Crystal record: Cs2V5O13 (I4mm)

The starting structure is Materials Project mp-616573.

Method
VASP relaxed the atoms and the lattice in PBE+U, with PBE PAW potentials (O, V_pv, Cs_sv), a 520 eV cutoff, Gaussian smearing of 0.05 eV, U = 3.25 eV on V d and 4×4×4 k-points along the computed cell's own vectors. r2SCAN was run once at that geometry, with no U, from the same starting spins. The spins are collinear and spin–orbit coupling is left out, so no moment has an orbital part. An atom's moment is the part within a sphere round it, so the atoms' moments needn't add up to the cell's. In a test, such moments on V to Ni lay typically 0.2 to 0.4 μB from measured ordered moments.

Computing times, on virtual CPUs of a shared Intel Xeon server
Method | k-points | Work | Runs | Total CPU time
PBE+U (VASP) | 4×4×4 | 1 cell of 20 atoms, relaxed | 3 | 58 min
r2SCAN (VASP) | 4×4×4 | 1 cell of 20 atoms, fixed geometry | 1 | 63 min
A total includes any relaxation, mostly from another method's geometry, and further runs for band edges, spin states, other properties or references, whose cells and meshes can differ.

The PBE+U formation energy is against the pure elements, each relaxed by the same method but with no U on V. It includes the fitted corrections of Wang et al. (2021) that the Materials Project uses: −0.687 eV for each O and −1.700 eV for each V. In a test on known compounds, such values lay typically 0.05 eV per atom from measured enthalpies, and over 0.18 in one case of ten. It doesn't show whether the crystal is stable against other compounds.

Structure
The crystal is tetragonal, I4mm (No. 107), with a = 8.022 Å, c = 12.347 Å. These and the sites are of the conventional cell, and the computed one has 20 atoms.

Element | Site | Position | Spin moment in PBE+U (μB) | Spin moment in r2SCAN (μB)
O | 8d | 0, 0.2627, 0.9756 | 0.00 | 0.00
O | 8c | 0.2749, 0.2749, 0.1204 | −0.01 | −0.01
O | 8c | 0.1691, 0.1691, 0.4022 | −0.02 | −0.02
O | 2a | 0, 0, 0.2295 | −0.11 | −0.12
V | 8c | 0.2803, 0.2803, 0.4976 | 0.05 | 0.07
V | 2a | 0, 0, 0.3617 | 0.98 | 0.88
Cs | 4b | 0, 1/2, 0.2478 | 0.00 | 0.00

Results
Net spin moment of the 20-atom cell: PBE+U gives 1.00 μB, r2SCAN gives 0.99 μB
Formation energy: PBE+U gives −2.422 eV/atom
Volume: PBE+U gives 19.86 Å³ per atom

In PBE+U the state given has parallel spins, and a gap at the computed k-points. Its spins started with sizes of 3 μB on V. The crystal was relaxed from a start with parallel spins. No other order was tried, so the true one is left open. The relaxation kept the symmetry of the atoms and their starting spins. Any distortions of under 0.02 Å were then averaged out.